Relaxed structures: HfSiC2

In HfSiC2, every Hf atom was replaced by Ti or Zr. Each began in the structure of HfSiC2, and the atoms and the lattice relaxed within its symmetry.

HfSiC2 (P63mc), relaxed in TPSS (VASP):
{"group": "P6_3mc", "cell": {"a": 3.362, "c": 10.78}, "sites": [["C", "2a", 0, 0, 0.4843], ["C", "2b", "1/3", "2/3", 0.2636], ["Hf", "2a", 0, 0, 0.1926], ["Si", "2b", "1/3", "2/3", 0.4355]]}

TiSiC2 (P63mc), relaxed in TPSS (VASP):
{"group": "P6_3mc", "cell": {"a": 3.235, "c": 10.39}, "sites": [["C", "2a", 0, 0, 0.4883], ["C", "2b", "1/3", "2/3", 0.2571], ["Si", "2b", "1/3", "2/3", 0.4378], ["Ti", "2a", 0, 0, 0.1928]]}

ZrSiC2 (P63mc), relaxed in TPSS (VASP):
{"group": "P6_3mc", "cell": {"a": 3.374, "c": 10.898}, "sites": [["C", "2a", 0, 0, 0.4825], ["C", "2b", "1/3", "2/3", 0.2653], ["Si", "2b", "1/3", "2/3", 0.4357], ["Zr", "2a", 0, 0, 0.1925]]}

TiSiC2 (P63mc), held on the lattice of HfSiC2, relaxed in PBEsol (VASP):
{"group": "P6_3mc", "cell": {"a": 3.345, "c": 10.716}, "sites": [["C", "2a", 0, 0, 0.4899], ["C", "2b", "1/3", "2/3", 0.2557], ["Si", "2b", "1/3", "2/3", 0.4365], ["Ti", "2a", 0, 0, 0.1939]]}

TiSiC2 (P63mc), held on the lattice of HfSiC2, relaxed in TPSS (VASP):
{"group": "P6_3mc", "cell": {"a": 3.362, "c": 10.78}, "sites": [["C", "2a", 0, 0, 0.4892], ["C", "2b", "1/3", "2/3", 0.2568], ["Si", "2b", "1/3", "2/3", 0.4361], ["Ti", "2a", 0, 0, 0.1939]]}
